Zr3TiSb2As2 (P-6m2)

Zr3TiSb2As2 was derived from Zr3TiSb2As2 (P3m1) by rearranging the Ti and Zr atoms into a pattern of space group P3m1.

r2SCAN: meta-GGA DFT (VASP), gave the structure
PBEsol: plane-wave DFT (VASP), relaxed for itself
PET-MAD-S 1.6: machine-learned potential, relaxed for itself

Computing times, on virtual CPUs of a shared Intel Xeon server
Method | k-points | One run
r2SCAN (VASP) | 9×9×1 | not given
r2SCAN (GPAW) | 9×9×1 | 20 min on 8 CPUs
PBEsol (VASP) | 9×9×1 | not given
MS0 (VASP) | 9×9×1 | not given
PET-MAD-S 1.6 | n/a | under 1 s on 1 CPU
One run is the wall time to compute the 16-atom cell from scratch, at fixed geometry with those k-points, plus any analysis of its bands, orbitals and charges, which differs between methods.

The density of states is a broadened average over interpolated bands, and can be 20% or more from the value at the Fermi level itself. The k-mesh alone can make changes of about 3% in the density of states, so its trend here is hardly resolved.

{"space_group": "P-6m2 (No. 187)", "abc_angstrom": [3.891, 3.891, 26.354], "angles": [90, 90, 120], "sites": [["Zr", "2g", 0, 0, 0.3165], ["Zr", "2g", 0, 0, 0.1707], ["As", "2h", 0.3333, 0.6667, 0.1142], ["As", "2h", 0.3333, 0.6667, 0.3717], ["Ti", "2i", 0.6667, 0.3333, 0.0667], ["Zr", "2i", 0.6667, 0.3333, 0.427], ["Sb", "2i", 0.6667, 0.3333, 0.2434], ["Sb", "1a", 0, 0, 0], ["Sb", "1b", 0, 0, 0.5]]}

Formation energy (eV/atom): r2SCAN gives −1.066, PBEsol gives −0.981, PET-MAD-S 1.6 gives −1.063
Volume per atom (Å³): r2SCAN gives 21.60, PBEsol gives 20.93, PET-MAD-S 1.6 gives 21.64
Bulk modulus (GPa): PET-MAD-S 1.6 gives 103
Density of states within 0.4 eV of E_F (states/eV per atom): r2SCAN gives 0.37, PBEsol gives 0.37

It has no band gap in r2SCAN, and the states at the Fermi level are mainly Zr d and Ti d.

At 0 K, PET-MAD-S 1.6 finds no imaginary vibration in a supercell of 64 atoms.